La2Co3Si2 (P21/c)

The starting structure is that of La2Ni3Si2 (P21/c), with Ni replaced by Co.

VASP relaxed the atoms and the lattice in PBE, with PBE PAW potentials (Si, Co, La), a 520 eV cutoff, Gaussian smearing of 0.1 eV and 4×4×2 k-points along the computed cell's own vectors. The spins are collinear and spin–orbit coupling is left out, so no moment has an orbital part. An atom's moment is the part within a sphere round it, so the atoms' moments needn't add up to the cell's. In a test, a search of spin orders like the one below ended with antiparallel spins for three in four known antiferromagnets, and with parallel ones for seven in eight ferromagnets.

Computing times, on virtual CPUs of a shared Intel Xeon server
Method | k-points | Work | Runs | Total CPU time
PBE (VASP) | 4×4×2 | 1 cell of 28 atoms, relaxed | 5 | 23 h
A total includes any relaxation, mostly from another method's geometry, and further runs for band edges, spin states, other properties or references, whose cells and meshes can differ.

The PBE formation energy is against the pure elements, each relaxed by the same method, and has no fitted corrections. In a test on known compounds, such values lay typically 0.05 eV per atom from measured enthalpies, and over 0.18 in one case of ten. It doesn't show whether the crystal is stable against other compounds.

The crystal is monoclinic, P21/c (No. 14), with a = 6.876 Å, b = 6.137 Å, c = 12.202 Å, β = 90.6°. These and the sites are of the conventional cell, and the computed one has 28 atoms.

Element | Site | Position | Spin moment in PBE (μB)
Si | 4e | 0.0062, 0.3627, 0.3532 | 0.00
Si | 4e | 0.3653, 0.3385, 0.1014 | 0.00
Co | 4e | 0.1591, 0.0894, 0.0215 | 0.01
Co | 4e | 0.1676, 0.1516, 0.2233 | 0.22
Co | 4e | 0.1593, 0.5504, 0.2047 | 0.28
La | 4e | 0.5023, 0.3377, 0.3583 | −0.01
La | 4e | 0.8350, 0.3529, 0.0908 | −0.01

Property | Method and value
Net spin moment of the 28-atom cell | PBE gives 1.87 μB
Formation energy | PBE gives −0.516 eV/atom
Volume | PBE gives 18.39 Å³ per atom

In PBE the state given has parallel spins, and no gap or one of under 0.1 eV. Its spins started with sizes of 2.5 μB on Co. The crystal was first relaxed from a start with parallel spins, and two other patterns of signs were then tried at that geometry. The first state is the one given. The nearest other had antiparallel spins that cancel, and lay within 1 meV per atom of Co of it, above or below. So small a difference leaves the true order open. The relaxation kept the symmetry of the atoms and their starting spins. Any distortions of under 0.02 Å were then averaged out.